Relaxed structures: Sr2TiRuO6

One point defect at a time was put into Sr2TiRuO6: Sr vacancy; Ti-on-Sr antisite; Ru vacancy. The perfect cell has 40 atoms. Its lattice was held, and the atoms relaxed.

A neutral Sr vacancy in Sr2TiRuO6 (Fm-3m), 40-atom cell, spin-polarized, relaxed in r2SCAN:
{"group": "P-43m", "cell": {"a": 7.832}, "sites": [["O", "12i", 0, 0.2497, 0.2497], ["O", "12i", 0.2439, 0.2439, 0.5005], ["Ru", "4e", 0.2502, 0.2502, 0.2502], ["Sr", "1a", 0, 0, 0], ["Sr", "3c", 0, 0.5, 0.5], ["Sr", "3d", 0, 0, 0.5], ["Ti", "4e", 0.2564, 0.2564, 0.7436]]}

A neutral Sr vacancy in Sr2TiRuO6 (Fm-3m), 40-atom cell, spin-polarized, relaxed in PBEsol (doubtful):
{"group": "P-43m", "cell": {"a": 7.791}, "sites": [["O", "12i", 0.0003, 0.2497, 0.7503], ["O", "12i", 0.2446, 0.2446, 0.4997], ["Ru", "4e", 0.2503, 0.2503, 0.2503], ["Sr", "1a", 0, 0, 0], ["Sr", "3c", 0, 0.5, 0.5], ["Sr", "3d", 0, 0, 0.5], ["Ti", "4e", 0.2555, 0.2555, 0.7445]]}

A neutral Ti-on-Sr antisite in Sr2TiRuO6 (Fm-3m), 40-atom cell, spin-polarized, relaxed in r2SCAN:
40
Lattice="0 -7.8317 0 -7.8317 0 0 0 0 -7.8317" pbc="T T T"
Ru -3.922 -7.821 -7.804
O -2.021 -4.049 -7.815
Ru -0.025 -3.891 -7.818
Ti -3.977 -3.824 -7.83
O -0.135 -1.885 -7.624
O -1.915 -7.682 -7.493
O -4.313 -5.851 -7.361
Ti -5.331 -6.705 -5.962
O -7.173 -7.44 -5.86
Sr -1.91 -5.767 -5.866
O -3.93 -3.564 -5.916
Sr -6.03 -2.128 -5.867
Sr -2.027 -1.942 -5.854
O -0.033 -4.008 -5.848
O -4.267 -0.373 -5.823
O -4.306 -5.944 -4.519
O -2.026 -7.664 -4.166
O -0.11 -1.895 -4.1
Ru -3.979 -3.932 -3.958
Ru -7.78 -7.767 -3.918
O -1.999 -4.048 -3.939
Ti -7.83 -3.929 -3.937
O -5.914 -3.749 -3.862
O -7.766 -5.834 -3.703
O -5.82 -0.086 -3.65
Ti -3.863 -0.086 -3.741
O -3.782 -1.943 -3.598
O -3.695 -7.477 -1.965
O -0.05 -3.726 -1.972
Sr -5.857 -5.851 -1.943
Sr -1.861 -5.793 -1.949
O -3.941 -4.244 -1.912
Sr -5.919 -1.976 -1.95
Sr -1.905 -2.021 -1.937
O -0.257 -0.121 -1.922
O -3.779 -1.95 -0.305
O -7.779 -5.845 -0.198
O -5.897 -0.066 -0.229
Ti -0.009 -7.771 -0.053
O -5.898 -3.706 -0.057

A neutral Ti-on-Sr antisite in Sr2TiRuO6 (Fm-3m), 40-atom cell, spin-polarized, relaxed in PBEsol:
40
Lattice="0 -7.7905 0 -7.7905 0 0 0 0 -7.7905" pbc="T T T"
Ru -3.896 -7.78 -7.765
O -2.013 -4.035 -7.786
Ru -0.028 -3.867 -7.779
O -0.141 -1.877 -7.582
O -1.909 -7.637 -7.458
O -4.296 -5.817 -7.334
Ti -5.312 -6.669 -5.937
O -3.907 -3.553 -5.872
O -7.148 -7.408 -5.819
Sr -1.902 -5.723 -5.833
O -0.043 -3.985 -5.824
Sr -6.01 -2.122 -5.834
Sr -2.008 -1.937 -5.825
O -4.233 -0.381 -5.802
O -4.284 -5.899 -4.495
O -1.997 -7.614 -4.132
O -0.122 -1.89 -4.081
Ru -7.744 -7.725 -3.888
O -1.978 -4.03 -3.909
Ru -3.956 -3.906 -3.935
Ti 0 -3.903 -3.917
O -5.89 -3.718 -3.848
O -7.718 -5.799 -3.674
Ti -3.844 -0.084 -3.728
O -3.758 -1.942 -3.586
O -5.794 -0.084 -3.637
O -0.044 -3.7 -1.957
O -3.682 -7.456 -1.933
Sr -5.839 -5.813 -1.927
Sr -1.84 -5.758 -1.944
O -3.923 -4.218 -1.931
Sr -5.893 -1.971 -1.94
Sr -1.883 -2.019 -1.932
O -0.241 -0.125 -1.919
O -3.753 -1.94 -0.302
O -7.737 -5.813 -0.196
O -5.861 -0.071 -0.208
O -5.867 -3.687 -0.056
Ti -0.01 -7.73 -0.043
Ti -3.955 -3.802 -0.001

A neutral Ru vacancy in Sr2TiRuO6 (Fm-3m), 40-atom cell, spin-polarized, relaxed in r2SCAN:
39
Lattice="0 -7.8317 0 -7.8317 0 0 0 0 -7.8317" pbc="T T T"
O -4.106 -5.906 -7.803
O -1.928 -4.106 -7.811
O -0.208 -1.963 -7.645
O -5.871 -0.189 -7.63
O -3.938 -3.897 -6.001
O -0.194 -7.628 -5.87
O -7.804 -4.1 -5.909
O -3.728 -0.021 -5.91
Sr -5.757 -5.753 -5.756
Sr -2.107 -5.739 -5.735
Sr -5.736 -2.102 -5.743
Sr -2.095 -2.099 -5.731
O -5.911 -7.802 -4.105
O -7.815 -1.923 -4.109
Ti -3.92 -7.831 -3.918
Ru -0.004 -7.831 -3.918
O -3.902 -5.997 -3.937
O -6.002 -3.932 -3.9
O -1.837 -3.898 -3.937
Ti -0.004 -3.915 -3.918
O -3.937 -1.832 -3.9
O -0.024 -5.906 -3.728
O -1.928 -0.028 -3.732
Sr -5.744 -5.731 -2.106
Sr -2.103 -5.727 -2.094
Sr -5.732 -2.09 -2.102
Sr -2.082 -2.077 -2.08
O -7.645 -0.202 -1.967
O -4.111 -7.808 -1.927
O -0.035 -3.73 -1.927
O -3.901 -3.933 -1.836
O -1.968 -7.64 -0.207
O -7.631 -5.866 -0.192
Ru -3.92 -7.831 -0.002
Ti -0.004 -7.831 -0.002
Ti -3.92 -3.915 -0.002
Ru -0.004 -3.915 -0.002
O -5.911 -3.723 -0.025
O -3.733 -1.924 -0.033

A neutral Ru vacancy in Sr2TiRuO6 (Fm-3m), 40-atom cell, spin-polarized, relaxed in PBEsol (doubtful):
39
Lattice="0 -7.7905 0 -7.7905 0 0 0 0 -7.7905" pbc="T T T"
O -4.027 -5.874 -7.778
O -1.919 -4.025 -7.781
O -0.142 -1.959 -7.648
O -5.834 -0.13 -7.643
O -3.908 -3.886 -5.955
O -7.778 -4.035 -5.878
O -3.757 -0.01 -5.878
O -0.146 -7.638 -5.833
Sr -5.704 -5.7 -5.703
Sr -2.105 -5.697 -5.689
Sr -5.69 -2.1 -5.701
Sr -2.097 -2.103 -5.692
O -5.879 -7.776 -4.037
O -7.785 -1.914 -4.041
Ti -3.899 -7.789 -3.898
Ru -0.004 -7.789 -3.898
O -3.892 -5.952 -3.906
O -5.956 -3.902 -3.889
O -1.841 -3.886 -3.906
Ti -0.004 -3.894 -3.898
O -3.906 -1.837 -3.889
O -0.013 -5.874 -3.754
O -1.919 -0.013 -3.759
Sr -5.701 -5.685 -2.103
Sr -2.107 -5.688 -2.094
Sr -5.693 -2.092 -2.107
Sr -2.094 -2.088 -2.092
O -7.652 -0.151 -1.963
O -4.04 -7.779 -1.918
O -0.019 -3.753 -1.918
O -3.889 -3.902 -1.84
O -1.964 -7.658 -0.152
O -7.656 -5.83 -0.147
Ru -3.899 -7.789 -0.002
Ti -0.004 -7.789 -0.002
Ti -3.899 -3.894 -0.002
Ru -0.004 -3.894 -0.002
O -5.879 -3.763 -0.014
O -3.771 -1.914 -0.017
